Relaxed structures: Ir3CuAl4

Films of Ir3CuAl4 with (110) faces were cut to different thicknesses. Each has the bulk's composition, and bare surfaces. The in-plane lattice was held at the bulk's, and all atoms relaxed.

The (110) surface of Ir3CuAl4 (P4/mmm), 4.2 Å film, relaxed in r2SCAN:
16
Lattice="12.0446 0 0 0 4.2001 0 0 0 15.0968" pbc="T T F"
Al 1.484 0 6.471
Al 4.413 0 6.462
Al 7.631 0 6.462
Al 10.56 0 6.471
Ir 0 2.1 6.525
Ir 3.045 2.1 6.508
Cu 6.022 2.1 6.549
Ir 8.999 2.1 6.508
Cu 6.022 0 8.548
Ir 0 0 8.572
Ir 3.045 0 8.589
Ir 8.999 0 8.589
Al 1.484 2.1 8.626
Al 4.413 2.1 8.634
Al 7.631 2.1 8.634
Al 10.56 2.1 8.626

The (110) surface of Ir3CuAl4 (P4/mmm), 4.2 Å film, relaxed in PBEsol:
16
Lattice="12.0366 0 0 0 4.1937 0 0 0 15.0968" pbc="T T F"
Al 1.485 0 6.447
Al 4.419 0 6.445
Al 7.617 0 6.445
Al 10.551 0 6.447
Ir 0 2.097 6.541
Ir 3.042 2.097 6.522
Ir 8.995 2.097 6.522
Cu 6.018 2.097 6.564
Cu 6.018 0 8.533
Ir 0 0 8.556
Ir 3.042 0 8.575
Ir 8.995 0 8.575
Al 1.485 2.097 8.65
Al 10.551 2.097 8.65
Al 4.419 2.097 8.651
Al 7.617 2.097 8.651

The (110) surface of Ir3CuAl4 (P4/mmm), 6.3 Å film, relaxed in r2SCAN:
24
Lattice="12.0446 0 0 0 4.2001 0 0 0 17.1937" pbc="T T F"
Al 1.487 0 6.382
Al 4.443 0 6.429
Al 7.602 0 6.429
Al 10.558 0 6.382
Cu 6.022 2.1 6.537
Ir 0 2.1 6.572
Ir 3.028 2.1 6.568
Ir 9.016 2.1 6.568
Ir 0 0 8.597
Ir 3.022 0 8.597
Cu 6.022 0 8.597
Ir 9.023 0 8.597
Al 1.503 2.1 8.597
Al 4.499 2.1 8.597
Al 7.545 2.1 8.597
Al 10.541 2.1 8.597
Ir 0 2.1 10.622
Ir 3.028 2.1 10.625
Ir 9.016 2.1 10.625
Cu 6.022 2.1 10.657
Al 1.487 0 10.812
Al 4.443 0 10.764
Al 7.602 0 10.764
Al 10.558 0 10.812

The (110) surface of Ir3CuAl4 (P4/mmm), 6.3 Å film, relaxed in PBEsol:
24
Lattice="12.0366 0 0 0 4.1937 0 0 0 17.1937" pbc="T T F"
Al 1.487 0 6.374
Al 4.444 0 6.42
Al 7.593 0 6.42
Al 10.55 0 6.374
Cu 6.018 2.097 6.53
Ir 0 2.097 6.579
Ir 3.026 2.097 6.577
Ir 9.011 2.097 6.577
Ir 0 0 8.597
Ir 3.029 0 8.597
Cu 6.018 0 8.597
Ir 9.008 0 8.597
Al 1.505 2.097 8.597
Al 4.508 2.097 8.597
Al 7.529 2.097 8.597
Al 10.532 2.097 8.597
Ir 0 2.097 10.614
Ir 3.026 2.097 10.617
Ir 9.011 2.097 10.617
Cu 6.018 2.097 10.664
Al 1.487 0 10.819
Al 4.444 0 10.774
Al 7.593 0 10.774
Al 10.55 0 10.819

The (110) surface of Ir3CuAl4 (P4/mmm), 8.4 Å film, relaxed in r2SCAN:
32
Lattice="12.0446 0 0 0 4.2001 0 0 0 19.2905" pbc="T T F"
Al 1.485 0 6.343
Al 10.559 0 6.343
Al 4.431 0 6.416
Al 7.613 0 6.416
Cu 6.022 2.1 6.522
Ir 0 2.1 6.564
Ir 3.009 2.1 6.571
Ir 9.035 2.1 6.571
Ir 0 0 8.625
Ir 3.023 0 8.64
Cu 6.022 0 8.583
Ir 9.022 0 8.64
Al 1.496 2.1 8.57
Al 4.511 2.1 8.568
Al 7.534 2.1 8.568
Al 10.549 2.1 8.57
Al 1.496 0 10.721
Al 4.511 0 10.723
Al 7.534 0 10.723
Al 10.549 0 10.721
Ir 0 2.1 10.665
Ir 3.023 2.1 10.65
Cu 6.022 2.1 10.708
Ir 9.022 2.1 10.65
Ir 0 0 12.727
Ir 3.009 0 12.719
Ir 9.035 0 12.719
Cu 6.022 0 12.768
Al 1.485 2.1 12.947
Al 4.431 2.1 12.875
Al 7.613 2.1 12.875
Al 10.559 2.1 12.947

The (110) surface of Ir3CuAl4 (P4/mmm), 8.4 Å film, relaxed in PBEsol:
32
Lattice="12.0366 0 0 0 4.1937 0 0 0 19.2905" pbc="T T F"
Al 1.483 0 6.333
Al 10.554 0 6.333
Al 4.424 0 6.402
Al 7.613 0 6.402
Cu 6.018 2.097 6.527
Ir 0 2.097 6.575
Ir 3.002 2.097 6.581
Ir 9.035 2.097 6.581
Ir 0 0 8.624
Ir 3.029 0 8.641
Cu 6.018 0 8.56
Ir 9.008 0 8.641
Al 1.497 2.097 8.579
Al 4.517 2.097 8.57
Al 7.52 2.097 8.57
Al 10.54 2.097 8.579
Ir 3.029 2.097 10.649
Ir 9.008 2.097 10.649
Al 1.497 0 10.711
Al 4.517 0 10.72
Al 7.52 0 10.72
Al 10.54 0 10.711
Ir 0 2.097 10.666
Cu 6.018 2.097 10.731
Ir 0 0 12.715
Ir 3.002 0 12.71
Ir 9.035 0 12.71
Cu 6.018 0 12.764
Al 4.424 2.097 12.888
Al 7.613 2.097 12.888
Al 1.483 2.097 12.957
Al 10.554 2.097 12.957

The (110) surface of Ir3CuAl4 (P4/mmm), 10.5 Å film, relaxed in r2SCAN:
40
Lattice="12.0446 0 0 0 4.2001 0 0 0 21.3873" pbc="T T F"
Al 1.474 0 6.329
Al 10.57 0 6.329
Al 4.428 0 6.383
Al 7.617 0 6.383
Cu 6.022 2.1 6.493
Ir 0 2.1 6.578
Ir 3.012 2.1 6.576
Ir 9.033 2.1 6.576
Cu 6.022 0 8.549
Ir 0 0 8.631
Ir 3.037 0 8.643
Ir 9.007 0 8.643
Al 1.505 2.1 8.574
Al 4.522 2.1 8.554
Al 7.523 2.1 8.554
Al 10.539 2.1 8.574
Al 1.503 0 10.694
Al 4.542 0 10.694
Al 7.503 0 10.694
Al 10.542 0 10.694
Ir 0 2.1 10.694
Ir 3.043 2.1 10.694
Cu 6.022 2.1 10.694
Ir 9.002 2.1 10.694
Ir 3.037 0 12.744
Ir 9.007 0 12.744
Ir 0 0 12.757
Cu 6.022 0 12.838
Al 1.505 2.1 12.814
Al 4.522 2.1 12.833
Al 7.523 2.1 12.833
Al 10.539 2.1 12.814
Ir 0 2.1 14.809
Ir 3.012 2.1 14.811
Ir 9.033 2.1 14.811
Cu 6.022 2.1 14.894
Al 4.428 0 15.004
Al 7.617 0 15.004
Al 1.474 0 15.058
Al 10.57 0 15.058

The (110) surface of Ir3CuAl4 (P4/mmm), 10.5 Å film, relaxed in PBEsol:
40
Lattice="12.0366 0 0 0 4.1937 0 0 0 21.3873" pbc="T T F"
Al 1.473 0 6.324
Al 10.563 0 6.324
Al 4.427 0 6.377
Al 7.61 0 6.377
Cu 6.018 2.097 6.496
Ir 0 2.097 6.589
Ir 3.004 2.097 6.586
Ir 9.033 2.097 6.586
Cu 6.018 0 8.542
Ir 0 0 8.633
Ir 3.041 0 8.645
Ir 8.996 0 8.645
Al 1.506 2.097 8.583
Al 4.525 2.097 8.554
Al 7.512 2.097 8.554
Al 10.53 2.097 8.583
Al 1.505 0 10.694
Al 4.546 0 10.694
Al 7.491 0 10.694
Al 10.532 0 10.694
Ir 0 2.097 10.694
Ir 3.047 2.097 10.694
Cu 6.018 2.097 10.694
Ir 8.99 2.097 10.694
Ir 3.041 0 12.742
Ir 8.996 0 12.742
Ir 0 0 12.755
Cu 6.018 0 12.845
Al 1.506 2.097 12.805
Al 4.525 2.097 12.833
Al 7.512 2.097 12.833
Al 10.53 2.097 12.805
Ir 0 2.097 14.798
Ir 3.004 2.097 14.801
Ir 9.033 2.097 14.801
Cu 6.018 2.097 14.892
Al 4.427 0 15.01
Al 7.61 0 15.01
Al 1.473 0 15.063
Al 10.563 0 15.063
